Relaxed structures: La3Cu

The amount of Co in La3Cu was varied, by putting it in place of one Cu atom in cells of 32 and 16 atoms. In each cell the atoms and the lattice relaxed.

La3Cu (Pnma), relaxed in r2SCAN+SOC:
{"group": "Pnma", "cell": {"a": 7.153, "b": 10.477, "c": 6.727}, "sites": [["Cu", "4c", 0.1069, 0.75, 0.4262], ["La", "4c", 0.0183, 0.25, 0.1457], ["La", "8d", 0.1883, 0.061, 0.6727]]}

La3Cu (Pnma), relaxed in HSE06:
{"group": "Pnma", "cell": {"a": 7.219, "b": 10.565, "c": 6.802}, "sites": [["Cu", "4c", 0.1031, 0.75, 0.4289], ["La", "4c", 0.0187, 0.25, 0.1452], ["La", "8d", 0.192, 0.061, 0.6749]]}

La3Cu (Pnma), relaxed in HISS:
{"group": "Pnma", "cell": {"a": 7.259, "b": 10.628, "c": 6.878}, "sites": [["Cu", "4c", 0.1017, 0.75, 0.4334], ["La", "4c", 0.0172, 0.25, 0.1455], ["La", "8d", 0.1912, 0.0624, 0.6789]]}

Co substituting for Cu in La3Cu (Pnma), 12.5% Co, relaxed in r2SCAN:
32
Lattice="-7.2028 0 -6.7857 7.1184 0 -6.6923 0 -10.3685 0" pbc="T T T"
La 0.097 -7.776 -12.441
La -1.336 -4.549 -11.304
La -1.336 -0.636 -11.304
Cu 0.782 -2.592 -10.553
Cu -0.909 -7.776 -9.62
La -3.699 -2.592 -9.13
La 3.53 -2.592 -9.125
La 1.228 -9.717 -8.918
La 1.228 -5.836 -8.918
La -2.402 -9.746 -7.945
La -2.402 -5.807 -7.945
La 4.667 -9.606 -7.772
La 4.667 -5.946 -7.772
La -0.109 -2.592 -7.683
Cu -4.482 -7.776 -7.271
Co 2.573 -7.776 -7.217
Cu -2.756 -2.592 -6.244
Cu 4.355 -2.592 -6.226
La 0.371 -7.776 -5.975
La -4.864 -4.554 -5.595
La -4.864 -0.63 -5.595
La 2.271 -4.557 -5.509
La 2.271 -0.627 -5.509
La -1.313 -4.627 -4.576
La -1.313 -0.557 -4.576
La -3.464 -7.776 -4.372
La 3.676 -7.776 -4.413
Cu 0.726 -2.592 -3.836
Cu -0.838 -7.776 -3.025
La 1.189 -9.751 -2.166
La 1.189 -5.802 -2.166
La -0.081 -2.592 -0.951

Co substituting for Cu in La3Cu (Pnma), 12.5% Co, relaxed in PBEsol:
32
Lattice="-7.0975 0 -6.4934 7.0622 0 -6.4549 0 -10.1563 0" pbc="T T T"
La 0.175 -7.617 -12.002
La -1.313 -4.519 -10.761
La -1.313 -0.559 -10.761
Cu 0.794 -2.539 -10.226
Cu -0.86 -7.617 -9.218
La -3.713 -2.539 -8.758
La 3.412 -2.539 -8.766
La 1.337 -9.5 -8.61
La 1.337 -5.735 -8.61
La -2.279 -9.569 -7.553
La -2.279 -5.666 -7.553
La 4.708 -9.469 -7.451
La 4.708 -5.765 -7.451
La -0.162 -2.539 -7.397
Co 2.671 -7.617 -7.119
Cu -4.368 -7.617 -7.02
Cu -2.736 -2.539 -5.924
Cu 4.321 -2.539 -5.893
La 0.305 -7.617 -5.661
La -4.845 -4.503 -5.437
La 2.224 -4.492 -5.375
La -4.845 -0.575 -5.437
La 2.224 -0.586 -5.375
La 3.652 -7.617 -4.301
La -1.33 -4.541 -4.318
La -1.33 -0.537 -4.318
La -3.348 -7.617 -4.167
Cu 0.74 -2.539 -3.742
Cu -0.792 -7.617 -2.765
La 1.259 -9.583 -2.157
La 1.259 -5.651 -2.157
La -0.178 -2.539 -0.892

Co substituting for Cu in La3Cu (Pnma), 12.5% Co, relaxed in r2SCAN+SOC:
32
Lattice="-7.2057 0 -6.7831 7.1223 0 -6.6909 0 -10.3756 0" pbc="T T T"
La 0.099 -7.782 -12.437
La -1.338 -4.551 -11.298
La -1.338 -0.637 -11.298
Cu 0.781 -2.594 -10.552
Cu -0.907 -7.782 -9.62
La -3.709 -2.594 -9.125
La 3.523 -2.594 -9.119
La 1.237 -9.716 -8.913
La 1.237 -5.848 -8.913
La -2.397 -9.749 -7.942
La -2.397 -5.814 -7.942
La 4.674 -9.615 -7.774
La 4.674 -5.948 -7.774
La -0.114 -2.594 -7.687
Cu -4.479 -7.782 -7.265
Co 2.587 -7.782 -7.226
Cu -2.761 -2.594 -6.244
Cu 4.356 -2.594 -6.222
La 0.363 -7.782 -5.963
La -4.87 -4.555 -5.593
La -4.87 -0.633 -5.593
La 2.268 -4.557 -5.508
La 2.268 -0.631 -5.508
La -1.317 -4.626 -4.573
La -1.317 -0.562 -4.573
La -3.46 -7.782 -4.371
La 3.678 -7.782 -4.418
Cu 0.725 -2.594 -3.834
Cu -0.835 -7.782 -3.018
La 1.195 -9.753 -2.166
La 1.195 -5.811 -2.166
La -0.088 -2.594 -0.953

Co substituting for Cu in La3Cu (Pnma), 12.5% Co, relaxed in HSE06:
32
Lattice="-7.2591 0 -6.8617 7.1883 0 -6.7824 0 -10.4709 0" pbc="T T T"
La 0.117 -7.853 -12.588
La -1.397 -4.566 -11.445
La -1.397 -0.67 -11.445
Cu 0.748 -2.618 -10.653
Cu -0.862 -7.853 -9.768
La -3.767 -2.618 -9.22
La 3.528 -2.618 -9.229
La 1.323 -9.776 -9.01
La 1.323 -5.931 -9.01
La -2.351 -9.832 -8.052
La -2.351 -5.874 -8.052
La 4.774 -9.683 -7.887
La 4.774 -6.024 -7.887
La -0.156 -2.618 -7.775
Cu -4.45 -7.853 -7.332
Co 2.629 -7.853 -7.29
Cu -2.814 -2.618 -6.315
Cu 4.349 -2.618 -6.331
La 0.393 -7.853 -6.066
La -4.942 -4.582 -5.645
La 2.238 -4.589 -5.585
La -4.942 -0.653 -5.645
La 2.238 -0.646 -5.585
La -1.362 -4.674 -4.622
La -1.362 -0.561 -4.622
La 3.722 -7.853 -4.501
La -3.502 -7.853 -4.437
Cu 0.694 -2.618 -3.88
Cu -0.792 -7.853 -3.093
La 1.286 -9.814 -2.177
La 1.286 -5.892 -2.177
La -0.106 -2.618 -0.983

Co substituting for Cu in La3Cu (Pnma), 12.5% Co, relaxed in HISS:
32
Lattice="-7.2955 0 -6.9538 7.2169 0 -6.8655 0 -10.5214 0" pbc="T T T"
La 0.109 -7.891 -12.731
La -1.415 -4.558 -11.64
La -1.415 -0.702 -11.64
Cu 0.725 -2.63 -10.737
Cu -0.842 -7.891 -9.89
La -3.786 -2.63 -9.352
La 3.559 -2.63 -9.349
La 1.298 -9.855 -9.137
La 1.298 -5.927 -9.137
La -2.359 -9.872 -8.172
La -2.359 -5.91 -8.172
La 4.786 -9.702 -8.001
La 4.786 -6.08 -8.001
La -0.145 -2.63 -7.85
Cu -4.464 -7.891 -7.42
Co 2.526 -7.891 -7.184
Cu 4.342 -2.63 -6.46
Cu -2.834 -2.63 -6.43
La 0.486 -7.891 -6.193
La -4.971 -4.583 -5.701
La -4.971 -0.677 -5.701
La 2.259 -4.612 -5.637
La 2.259 -0.648 -5.637
La -1.364 -4.7 -4.707
La -1.364 -0.561 -4.707
La -3.53 -7.891 -4.52
La 3.77 -7.891 -4.501
Cu 0.683 -2.63 -3.928
Cu -0.779 -7.891 -3.208
La 1.277 -9.854 -2.172
La 1.277 -5.928 -2.172
La -0.101 -2.63 -1.021

Co substituting for Cu in La3Cu (Pnma), 25% Co, relaxed in r2SCAN:
16
Lattice="0.0916 0 6.7523 7.1454 0 0.1013 0 10.3013 0" pbc="T T T"
Cu 4.431 7.726 0.544
La 0.465 2.575 0.821
La 2.346 5.777 1.252
La 2.346 9.675 1.252
La 5.902 5.744 2.255
La 5.902 9.708 2.255
La 3.773 2.575 2.373
Cu 0.813 7.726 2.967
Cu 6.358 2.575 3.806
La 3.65 7.726 4.412
La 1.271 0.645 4.605
La 1.271 4.506 4.605
La 4.738 0.754 5.712
La 4.738 4.397 5.712
La 7.204 7.726 5.935
Co 2.688 2.575 6.322

Co substituting for Cu in La3Cu (Pnma), 25% Co, relaxed in PBEsol:
16
Lattice="0.0402 0 6.4969 7.0651 0 0.0442 0 10.0782 0" pbc="T T T"
Cu 4.35 7.559 0.591
La 0.377 2.52 0.814
La 2.256 5.615 1.111
La 2.256 9.502 1.111
La 3.706 2.52 2.221
La 5.78 5.578 2.23
La 5.78 9.539 2.23
Cu 0.795 7.559 2.782
Cu 6.272 2.52 3.693
La 3.457 7.559 4.229
La 1.346 0.642 4.365
La 1.346 4.397 4.365
La 4.737 0.687 5.505
La 4.737 4.352 5.505
La 6.951 7.559 5.665
Co 2.697 2.52 5.912

Co substituting for Cu in La3Cu (Pnma), 25% Co, relaxed in r2SCAN+SOC:
16
Lattice="0.0901 0 6.7505 7.1491 0 0.0997 0 10.3065 0" pbc="T T T"
Cu 4.433 7.73 0.545
La 0.462 2.577 0.826
La 2.345 5.782 1.25
La 2.345 9.678 1.25
La 5.906 5.745 2.255
La 5.906 9.714 2.255
La 3.777 2.577 2.369
Cu 0.813 7.73 2.965
Cu 6.361 2.577 3.804
La 3.643 7.73 4.411
La 1.274 0.649 4.603
La 1.274 4.504 4.603
La 4.741 0.754 5.709
La 4.741 4.4 5.709
La 7.199 7.73 5.929
Co 2.693 2.577 6.318

Co substituting for Cu in La3Cu (Pnma), 25% Co, relaxed in HSE06:
16
Lattice="0.0743 0 6.8078 7.2159 0 0.0829 0 10.4048 0" pbc="T T T"
Cu 4.436 7.804 0.543
La 0.48 2.601 0.815
La 2.321 5.849 1.252
La 2.321 9.759 1.252
La 3.804 2.601 2.349
La 5.912 5.803 2.268
La 5.912 9.804 2.268
Cu 0.773 7.804 2.995
Cu 6.449 2.601 3.793
La 3.627 7.804 4.454
La 1.356 0.69 4.652
La 1.356 4.512 4.652
La 4.822 0.77 5.744
La 4.822 4.432 5.744
La 7.22 7.804 5.962
Co 2.709 2.601 6.381

Co substituting for Cu in La3Cu (Pnma), 25% Co, relaxed in HISS:
16
Lattice="0.0875 0 6.8824 7.2409 0 0.0976 0 10.4633 0" pbc="T T T"
Cu 4.461 7.847 0.527
La 0.536 2.616 0.785
La 2.351 5.892 1.278
La 2.351 9.803 1.278
La 5.954 5.832 2.269
La 5.954 9.862 2.269
La 3.815 2.616 2.424
Cu 0.772 7.847 3.044
Cu 6.499 2.616 3.803
La 3.667 7.847 4.505
La 1.337 0.673 4.72
La 1.337 4.559 4.72
La 4.84 0.789 5.805
La 4.84 4.443 5.805
La 7.271 7.847 6.032
Co 2.641 2.616 6.576
